Relaxed structures: Fe2Co3Ga

Films of Fe2Co3Ga with (10-10) faces were cut to different thicknesses. Each has the bulk's composition, and bare surfaces. Indices refer to the conventional cell of the ordered crystal (P-3m1). On the cubic axes of the simpler crystal in which Fe and Ga aren't told apart, (10-10) is of the type {211}. The in-plane lattice was held at the bulk's, and all atoms relaxed.

The (10-10) surface of Fe2Co3Ga (P-3m1), 3.4 Å film, spin-polarized, relaxed in r2SCAN:
12
Lattice="4.011 0 0 0 9.8361 0 0 0 15.2965" pbc="T T F"
Ga 0 6.491 6.428
Fe 0 1.585 6.543
Co 0 4.037 6.557
Co 0 8.936 6.637
Fe 2.006 0 7.648
Co 2.006 2.397 7.637
Fe 2.006 4.918 7.648
Co 2.006 7.439 7.659
Co 0 0.9 8.659
Co 0 5.799 8.739
Fe 0 8.251 8.754
Ga 0 3.345 8.868

The (10-10) surface of Fe2Co3Ga (P-3m1), 3.4 Å film, spin-polarized, relaxed in PBEsol:
12
Lattice="3.9776 0 0 0 9.7589 0 0 0 15.2965" pbc="T T F"
Ga 0 6.428 6.365
Fe 0 1.575 6.541
Co 0 3.985 6.683
Co 0 8.848 6.688
Fe 1.989 0 7.648
Co 1.989 2.434 7.583
Fe 1.989 4.879 7.648
Co 1.989 7.325 7.713
Co 0 0.911 8.608
Co 0 5.774 8.614
Fe 0 8.184 8.756
Ga 0 3.331 8.932

The (10-10) surface of Fe2Co3Ga (P-3m1), 6.9 Å film, spin-polarized, relaxed in r2SCAN:
24
Lattice="4.011 0 0 0 9.8361 0 0 0 18.7412" pbc="T T F"
Ga 0 6.475 6.476
Fe 0 1.585 6.572
Co 0 4.039 6.56
Co 0 8.959 6.616
Fe 2.006 0.034 7.572
Co 2.006 2.45 7.558
Fe 2.006 4.939 7.615
Co 2.006 7.459 7.579
Co 0 0.768 8.801
Ga 0 3.252 8.84
Co 0 5.714 8.826
Fe 0 8.166 8.806
Fe 2.006 1.67 9.935
Co 2.006 4.122 9.915
Ga 2.006 6.584 9.901
Co 2.006 9.068 9.94
Fe 0 4.897 11.126
Co 0 2.377 11.162
Co 0 7.386 11.183
Fe 0 9.802 11.169
Co 2.006 0.877 12.125
Co 2.006 5.797 12.181
Fe 2.006 8.251 12.169
Ga 2.006 3.361 12.265

The (10-10) surface of Fe2Co3Ga (P-3m1), 6.9 Å film, spin-polarized, relaxed in PBEsol:
24
Lattice="3.9776 0 0 0 9.7589 0 0 0 18.7412" pbc="T T F"
Ga 0 6.419 6.527
Fe 0 1.566 6.614
Co 0 4.001 6.673
Co 0 8.905 6.716
Fe 1.989 0.075 7.565
Co 1.989 2.461 7.587
Fe 1.989 4.94 7.553
Co 1.989 7.402 7.602
Co 0 0.751 8.826
Fe 0 8.092 8.821
Ga 0 3.206 8.882
Co 0 5.641 8.864
Fe 1.989 1.667 9.92
Co 1.989 4.118 9.877
Ga 1.989 6.552 9.859
Co 1.989 9.008 9.915
Co 0 2.357 11.139
Fe 0 4.819 11.188
Co 0 7.298 11.155
Fe 0 9.684 11.176
Co 1.989 0.854 12.025
Co 1.989 5.758 12.068
Fe 1.989 8.193 12.128
Ga 1.989 3.339 12.214

The (10-10) surface of Fe2Co3Ga (P-3m1), 10.3 Å film, spin-polarized, relaxed in r2SCAN:
36
Lattice="4.011 0 0 0 9.8361 0 0 0 22.1858" pbc="T T F"
Co 0 4.05 6.534
Ga 0 6.496 6.472
Fe 0 1.59 6.555
Co 0 8.975 6.588
Fe 2.006 0.023 7.563
Co 2.006 2.442 7.553
Fe 2.006 4.928 7.624
Co 2.006 7.447 7.574
Co 0 0.779 8.778
Ga 0 3.271 8.808
Co 0 5.728 8.797
Fe 0 8.169 8.776
Fe 2.006 1.661 9.928
Co 2.006 4.109 9.932
Ga 2.006 6.573 9.923
Co 2.006 9.068 9.93
Fe 0 0 11.093
Co 0 2.413 11.091
Fe 0 4.918 11.093
Co 0 7.423 11.095
Co 2.006 0.768 12.256
Ga 2.006 3.263 12.262
Co 2.006 5.727 12.254
Fe 2.006 8.175 12.258
Fe 0 1.667 13.41
Co 0 4.109 13.389
Ga 0 6.565 13.378
Co 0 9.057 13.408
Co 2.006 2.389 14.612
Fe 2.006 4.908 14.562
Co 2.006 7.394 14.633
Fe 2.006 9.813 14.623
Co 0 0.861 15.598
Fe 0 8.246 15.63
Ga 0 3.341 15.713
Co 0 5.786 15.652

The (10-10) surface of Fe2Co3Ga (P-3m1), 10.3 Å film, spin-polarized, relaxed in PBEsol:
36
Lattice="3.9776 0 0 0 9.7589 0 0 0 22.1858" pbc="T T F"
Ga 0 6.439 6.516
Fe 0 1.57 6.594
Co 0 4.02 6.642
Co 0 8.919 6.7
Fe 1.989 0.047 7.568
Co 1.989 2.432 7.607
Fe 1.989 4.919 7.573
Co 1.989 7.378 7.649
Co 0 0.772 8.813
Ga 0 3.24 8.843
Co 0 5.68 8.834
Fe 0 8.106 8.8
Fe 1.989 1.641 9.931
Co 1.989 4.09 9.94
Ga 1.989 6.523 9.94
Co 1.989 8.999 9.945
Fe 0 0 11.093
Co 0 2.395 11.091
Fe 0 4.879 11.093
Co 0 7.364 11.095
Co 1.989 0.76 12.241
Ga 1.989 3.236 12.246
Co 1.989 5.669 12.246
Fe 1.989 8.118 12.255
Ga 0 6.519 13.342
Fe 0 1.652 13.385
Co 0 4.079 13.352
Co 0 8.987 13.372
Co 1.989 2.381 14.537
Fe 1.989 4.84 14.613
Co 1.989 7.327 14.578
Fe 1.989 9.712 14.618
Co 0 0.84 15.486
Co 0 5.738 15.544
Fe 0 8.189 15.592
Ga 0 3.32 15.67
